Relaxed structures: KB2TaO6

In KB2TaO6, one O atom in 24 (site 2 of 4) was replaced by N, P or S. All runs used one cell of 40 atoms, in which the atoms and the lattice relaxed.

KB2TaO6 (Pmn21), relaxed in HSE06:
{"group": "Pmn2_1", "cell": {"a": 7.448, "b": 3.912, "c": 9.41}, "sites": [["B", "4b", 0.1654, 0.5142, 0.6869], ["K", "2a", 0, 0.0155, 0.0097], ["O", "2a", 0, 0.5408, 0.7559], ["O", "2a", 0, 0.8623, 0.3986], ["O", "4b", 0.182, 0.3781, 0.5556], ["O", "4b", 0.1905, 0.3611, 0.2567], ["Ta", "2a", 0, 0.3325, 0.3985]]}

N substituting for O (site 2 of 4) in KB2TaO6 (Pmn21), 1 in 24, spin-polarized, relaxed in r2SCAN:
40
Lattice="-0.0097 -7.7773 -0.0086 7.3996 -3.8779 -0.0005 0.0098 3.8991 9.2606" pbc="T T T"
K 0.133 -7.703 0.066
K 0.051 -3.961 0.117
O 5.143 -9.906 0.394
O 2.281 -5.921 0.508
O 4.894 -6.653 0.559
O 2.586 -2.898 0.669
B 5.009 -9.476 1.679
B 4.928 -5.92 1.702
B 2.504 -5.514 1.776
B 2.599 -2.106 1.762
O 6.093 -5.439 2.184
O 6.059 -8.948 2.346
O 1.467 -1.625 2.32
O 3.759 -5.613 2.398
O 3.805 -1.746 2.377
O 1.521 -4.974 2.536
O 0.088 0.591 3.334
Ta 0.032 -1.233 3.581
Ta 0.013 -5.123 3.759
O 7.35 -7.177 3.998
K 3.755 -7.678 4.685
K 3.576 -3.801 4.699
O 6.046 -5.047 5.022
O 6.018 -1.677 5.136
O 1.346 -1.244 5.108
O 1.33 -5.531 5.235
B 6.096 -5.632 6.248
B 1.158 -1.812 6.322
B 6.099 -2.266 6.355
B 1.17 1.639 6.439
O 4.978 -6.114 6.829
O 7.309 -5.8 6.932
O 5.017 -2.815 6.955
O 7.317 -2.365 7.042
O 2.216 -2.334 6.999
O 2.219 1.098 7.115
O 4.149 -0.59 8.241
Ta 3.617 -2.574 8.321
Ta 3.756 1.241 8.315
N 3.202 -4.487 8.44

N substituting for O (site 2 of 4) in KB2TaO6 (Pmn21), 1 in 24, spin-polarized, relaxed in PBEsol:
40
Lattice="0.099 -7.8375 0.0035 7.5445 -4.0115 0.0195 -0.0272 3.9147 9.292" pbc="T T T"
K 0.287 -7.483 0.211
K 0.137 -3.658 0.212
O 5.331 -10.156 0.267
O 5.17 -6.357 0.353
O 2.516 -5.993 0.646
O 2.685 -2.891 0.763
B 5.374 -9.778 1.586
B 5.278 -5.791 1.595
B 2.834 -5.541 1.88
B 2.846 -2.123 1.872
O 6.581 -9.497 2.139
O 6.509 -5.49 2.094
O 4.154 -5.484 2.356
O 4.124 -1.808 2.359
O 1.789 -1.638 2.571
O 1.874 -5.137 2.753
Ta 0.181 -1.354 3.643
O 0.298 0.493 3.559
O 7.522 -7.442 3.739
Ta 0.187 -5.267 3.722
K 3.711 -4.245 4.857
K 3.759 -0.402 4.943
O 6.227 -5.376 4.977
O 6.105 -1.818 4.979
O 1.334 -1.59 5.277
O 1.286 -5.388 5.386
B 6.122 -5.937 6.216
B 6.05 -2.299 6.253
B 1.02 -2.151 6.472
B 0.94 1.851 6.571
O 4.9 -6.214 6.738
O 4.862 -2.669 6.793
O 7.257 -6.261 6.97
O 7.194 -2.434 7.045
O 1.99 -2.643 7.294
O 1.945 1.466 7.397
O 3.715 -0.549 7.978
Ta 3.635 -2.532 8.349
Ta 3.65 1.315 8.336
N 3.478 -4.484 8.538

P substituting for O (site 2 of 4) in KB2TaO6 (Pmn21), 1 in 24, spin-polarized, relaxed in r2SCAN:
40
Lattice="0 -8.0912 0.0512 7.3834 -4.0456 0.0256 0 3.9811 9.3178" pbc="T T T"
K 0.169 -8.05 0.204
K 7.214 -8.05 0.204
P 3.692 -8.418 0.372
O 2.277 -5.818 0.354
O 5.107 -5.818 0.354
O 2.35 -2.978 0.546
O 5.033 -2.978 0.546
B 2.448 -5.601 1.678
B 4.936 -5.601 1.678
B 2.478 -2.465 1.805
B 4.906 -2.465 1.805
O 3.692 -5.613 2.313
O 1.421 -1.882 2.419
O 5.963 -9.973 2.471
O 1.374 -5.352 2.468
O 6.01 -5.352 2.468
O 3.692 -2.549 2.513
Ta 0.066 -1.379 3.739
O 0.369 0.413 3.722
Ta 7.317 -9.47 3.79
O 7.014 -7.678 3.774
K 3.692 -8.278 4.048
K 3.692 -4.133 4.893
O 1.417 -1.861 5.162
O 5.967 -1.861 5.162
O 1.24 -5.455 5.276
O 6.144 -5.455 5.276
B 1.244 -2.351 6.405
B 6.14 -2.351 6.405
B 6.202 -5.994 6.513
B 1.181 2.097 6.462
O 2.293 -2.884 7.098
O 5.091 -2.884 7.098
O 0.02 -2.35 7.072
O 7.363 -2.35 7.072
O 2.297 -6.163 7.257
O 5.087 -6.163 7.257
O 3.692 -0.458 7.773
Ta 3.692 -2.351 8.323
Ta 3.692 1.34 8.399

P substituting for O (site 2 of 4) in KB2TaO6 (Pmn21), 1 in 24, spin-polarized, relaxed in PBEsol:
40
Lattice="0 -8.0518 -0.0206 7.4086 -4.0259 -0.0103 0 4.0448 9.3851" pbc="T T T"
K 0.189 -7.855 0.216
K 7.22 -7.855 0.216
P 3.704 -8.383 0.32
O 2.288 -5.803 0.293
O 5.121 -5.803 0.293
O 2.36 -2.959 0.542
O 5.048 -2.959 0.542
B 2.461 -5.572 1.617
B 4.947 -5.572 1.617
B 2.497 -2.408 1.791
B 4.911 -2.408 1.791
O 3.704 -5.569 2.26
O 5.968 -9.858 2.383
O 1.377 -5.354 2.409
O 6.032 -5.354 2.409
O 1.441 -1.806 2.403
O 3.704 -2.512 2.518
Ta 7.354 -9.428 3.701
O 7.106 -7.613 3.688
Ta 0.054 -1.376 3.721
O 0.303 0.438 3.709
K 3.704 -8.221 3.903
K 3.704 -4.097 4.902
O 1.264 -5.45 5.216
O 6.144 -5.45 5.216
O 1.404 -1.807 5.153
O 6.005 -1.807 5.153
B 1.236 -2.291 6.403
B 6.172 -2.291 6.403
B 6.217 -5.933 6.48
B 1.192 2.118 6.501
O 2.306 -2.789 7.1
O 5.103 -2.789 7.1
O 0.012 -2.318 7.072
O 7.397 -2.318 7.072
O 2.304 -6.038 7.253
O 5.105 -6.038 7.253
O 3.704 -0.366 7.832
Ta 3.704 -2.267 8.326
Ta 3.704 1.429 8.46

P substituting for O (site 2 of 4) in KB2TaO6 (Pmn21), 1 in 24, spin-polarized, relaxed in HSE06:
40
Lattice="0 -8.2018 0.0396 7.4214 -4.1009 0.0198 0 4.0495 9.4175" pbc="T T T"
P 3.711 -8.476 0.286
K 0.181 -7.942 0.268
K 7.24 -7.942 0.268
O 2.321 -5.848 0.357
O 5.101 -5.848 0.357
O 2.375 -2.93 0.545
O 5.046 -2.93 0.545
B 2.474 -5.737 1.693
B 4.948 -5.737 1.693
B 2.498 -2.445 1.81
B 4.924 -2.445 1.81
O 3.711 -5.716 2.331
O 5.991 -10.122 2.493
O 1.383 -5.645 2.485
O 6.038 -5.645 2.485
O 3.711 -2.51 2.509
O 1.43 -1.92 2.453
O 0.248 0.299 3.746
Ta 7.375 -9.696 3.808
O 7.173 -7.902 3.785
Ta 0.046 -1.494 3.768
K 3.711 -8.347 4.028
K 3.711 -4.193 4.977
O 1.386 -1.895 5.209
O 6.036 -1.895 5.209
O 1.286 -5.694 5.281
O 6.135 -5.694 5.281
B 1.234 -2.336 6.47
B 6.188 -2.336 6.47
B 1.201 2.078 6.517
B 6.22 -6.124 6.557
O 0.01 -2.373 7.127
O 7.411 -2.373 7.127
O 2.309 -2.782 7.177
O 5.112 -2.782 7.177
O 2.304 -6.228 7.332
O 5.117 -6.228 7.332
O 3.711 -0.375 7.891
Ta 3.711 -2.253 8.397
Ta 3.711 1.439 8.493

S substituting for O (site 2 of 4) in KB2TaO6 (Pmn21), 1 in 24, relaxed in r2SCAN:
40
Lattice="0 -8.1264 0.1166 7.3927 -4.0632 0.0583 0 3.9249 9.1663" pbc="T T T"
S 3.696 -8.563 0.202
K 0.261 -7.989 0.326
K 7.132 -7.989 0.326
O 2.314 -5.895 0.423
O 5.079 -5.895 0.423
O 2.373 -3.027 0.536
O 5.02 -3.027 0.536
B 2.459 -5.595 1.73
B 4.934 -5.595 1.73
B 2.475 -2.444 1.767
B 4.918 -2.444 1.767
O 3.696 -5.569 2.372
O 1.389 -1.887 2.355
O 6.003 -10.014 2.471
O 1.374 -5.31 2.488
O 6.019 -5.31 2.488
O 3.696 -2.412 2.462
Ta 0.08 -1.339 3.707
O 0.404 0.444 3.684
Ta 7.313 -9.465 3.824
O 6.988 -7.683 3.8
K 3.696 -0.282 4.539
K 3.696 -4.192 4.825
O 1.431 -1.861 5.116
O 5.961 -1.861 5.116
O 1.212 -5.437 5.28
O 6.181 -5.437 5.28
B 1.249 -2.407 6.339
B 6.144 -2.407 6.339
B 1.179 2.018 6.338
B 6.213 -6.109 6.454
O 2.289 -2.982 7.004
O 5.103 -2.982 7.004
O 0.021 -2.428 6.995
O 7.372 -2.428 6.995
O 2.317 1.679 6.981
O 5.076 -6.448 7.097
O 3.696 -0.654 7.617
Ta 3.696 1.096 8.211
Ta 3.696 -2.593 8.281

S substituting for O (site 2 of 4) in KB2TaO6 (Pmn21), 1 in 24, relaxed in PBEsol:
40
Lattice="0 -8.121 0.0817 7.4452 -4.0605 0.0408 0 3.9621 9.1957" pbc="T T T"
S 3.723 -8.564 0.141
K 0.281 -7.812 0.391
K 7.164 -7.812 0.391
O 2.351 -5.893 0.379
O 5.094 -5.893 0.379
O 2.401 -3.02 0.544
O 5.045 -3.02 0.544
B 2.488 -5.57 1.686
B 4.958 -5.57 1.686
B 2.504 -2.395 1.761
B 4.941 -2.395 1.761
O 3.723 -5.486 2.333
O 1.409 -1.836 2.342
O 6.037 -9.957 2.423
O 1.381 -5.359 2.444
O 6.064 -5.359 2.444
O 3.723 -2.344 2.466
O 7.12 -7.667 3.739
Ta 0.065 -1.349 3.687
O 0.325 0.454 3.657
Ta 7.38 -9.47 3.768
K 3.723 -0.411 4.619
K 3.723 -4.289 4.876
O 1.415 -1.815 5.108
O 6.03 -1.815 5.108
O 1.234 -5.475 5.237
O 6.211 -5.475 5.237
B 1.244 -2.385 6.326
B 6.202 -2.385 6.326
B 6.256 -6.114 6.434
B 1.19 2.007 6.352
O 2.312 -2.927 6.984
O 5.134 -2.927 6.984
O 0.014 -2.454 6.981
O 7.431 -2.454 6.981
O 2.331 1.72 7.026
O 5.114 -6.401 7.108
O 3.723 -0.607 7.626
Ta 3.723 1.14 8.243
Ta 3.723 -2.551 8.264

S substituting for O (site 2 of 4) in KB2TaO6 (Pmn21), 1 in 24, relaxed in HSE06:
40
Lattice="0 -8.2297 0.1184 7.4352 -4.1149 0.0592 0 3.9741 9.2586" pbc="T T T"
K 0.262 -7.959 0.364
K 7.173 -7.959 0.364
O 2.353 -5.946 0.426
O 5.082 -5.946 0.426
O 2.396 -2.977 0.55
O 5.039 -2.977 0.55
B 2.486 -5.717 1.747
B 4.95 -5.717 1.747
B 2.497 -2.405 1.782
B 4.938 -2.405 1.782
O 3.718 -5.649 2.387
O 1.406 -1.893 2.396
O 6.03 -10.123 2.515
O 1.386 -5.564 2.513
O 6.049 -5.564 2.513
O 3.718 -2.344 2.464
Ta 0.056 -1.427 3.738
O 0.273 0.361 3.71
O 7.162 -7.869 3.828
Ta 7.379 -9.656 3.856
K 3.718 -0.362 4.64
K 3.718 -4.341 4.927
O 1.401 -1.853 5.172
O 6.034 -1.853 5.172
O 1.26 -5.654 5.295
O 6.176 -5.654 5.295
B 1.241 -2.39 6.398
B 6.194 -2.39 6.398
B 1.198 1.986 6.391
B 6.238 -6.244 6.509
O 0.015 -2.463 7.046
O 7.42 -2.463 7.046
O 2.31 -2.901 7.065
O 5.125 -2.901 7.065
O 2.323 1.688 7.076
O 5.112 -6.541 7.194
O 3.718 -0.6 7.755
Ta 3.718 1.159 8.311
Ta 3.718 -2.547 8.351
S 3.718 -4.643 9.358
